Relaxed structures: Sc2F3Br3

Sheets with different numbers of (0001) layers were taken from layered Sc2F3Br3, stacked as in the bulk. Indices refer to the conventional cell of the ordered crystal (R3). Each sheet stands free in vacuum, and its atoms and in-plane lattice relaxed.

A sheet of Sc2F3Br3 (R3), 1 layer, relaxed in PBE+D3(BJ):
8
Lattice="6.1794 0 0 -3.0897 5.3515 0 0 0 15.5866" pbc="T T F"
Br 2.035 0 6.486
Br -1.018 1.763 6.486
Br 2.072 3.589 6.486
Sc 3.09 1.784 8.135
Sc 0 3.568 8.135
F 3.45 0 9.117
F 1.365 2.364 9.117
F -1.725 2.987 9.117

A sheet of Sc2F3Br3 (R3), 2 layers, relaxed in PBE+D3(BJ):
16
Lattice="6.1755 0 0 -3.0878 5.3482 0 0 0 21.1676" pbc="T T F"
Br -1.014 1.76 6.464
Br 2.071 3.59 6.464
Br -1.057 5.347 6.464
Sc 3.088 1.783 8.105
Sc 0 3.565 8.111
F 3.484 0.001 9.075
F 1.347 2.33 9.075
F 4.432 3.017 9.075
Br 2.065 0.022 12.099
Br 5.124 1.777 12.099
Br 2.074 3.549 12.099
Sc 0 3.565 13.742
Sc 0 0 13.751
F 0.362 1.785 14.729
F -1.723 4.142 14.729
F 1.361 4.77 14.729

A sheet of Sc2F3Br3 (R3), 3 layers, relaxed in PBE+D3(BJ):
24
Lattice="6.1745 0 0 -3.0872 5.3473 0 0 0 26.7486" pbc="T T F"
Br -1.014 1.759 6.459
Br 2.071 3.589 6.459
Br -1.057 5.346 6.459
Sc 3.087 1.782 8.1
Sc 0 3.565 8.106
F 3.486 0.001 9.07
F 1.346 2.328 9.07
F 4.431 3.018 9.07
Br 2.065 0.025 12.074
Br 5.12 1.775 12.074
Br 2.077 3.546 12.074
Sc 0 0 13.725
Sc 0 3.565 13.709
F 0.401 1.786 14.683
F -1.741 4.107 14.683
F 1.34 4.801 14.683
Br -1.023 1.805 17.688
Br 2.035 3.559 17.688
Br -1.013 5.33 17.688
Sc 0 0 19.331
Sc 3.087 1.782 19.341
F 4.451 0.576 20.318
F 1.36 1.204 20.318
F 3.45 3.567 20.318

A sheet of Sc2F3Br3 (R3), 5 layers, relaxed in PBE+D3(BJ):
40
Lattice="6.1748 0 0 -3.0874 5.3476 0 0 0 37.9107" pbc="T T F"
Br -1.014 1.759 6.493
Br 2.071 3.59 6.493
Br -1.057 5.346 6.493
Sc 3.087 1.783 8.132
Sc 0 3.565 8.139
F 3.488 0.001 9.102
F 1.345 2.326 9.102
F 4.43 3.02 9.102
Br 2.065 0.026 12.092
Br 5.12 1.775 12.092
Br 2.078 3.546 12.092
Sc 0 0 13.741
Sc 0 3.565 13.724
F 0.409 1.787 14.695
F -1.745 4.1 14.695
F 1.336 4.808 14.695
Br -1.023 1.809 17.658
Br 2.032 3.557 17.658
Br -1.009 5.329 17.658
Sc 0 0 19.29
Sc 3.087 1.783 19.308
F 4.43 0.534 20.261
F 1.335 1.244 20.261
F 3.497 3.569 20.261
Br -1.009 1.764 23.224
Br 2.064 3.591 23.224
Br -1.055 5.34 23.224
Sc 3.087 1.783 24.856
Sc 0 3.565 24.874
F 3.492 0.004 25.83
F 1.345 2.321 25.83
F 4.425 3.022 25.83
Br 2.064 0.022 28.822
Br 5.123 1.777 28.822
Br 2.074 3.549 28.822
Sc 0 0 30.474
Sc 0 3.565 30.464
F 0.364 1.785 31.451
F -1.724 4.14 31.451
F 1.36 4.77 31.451
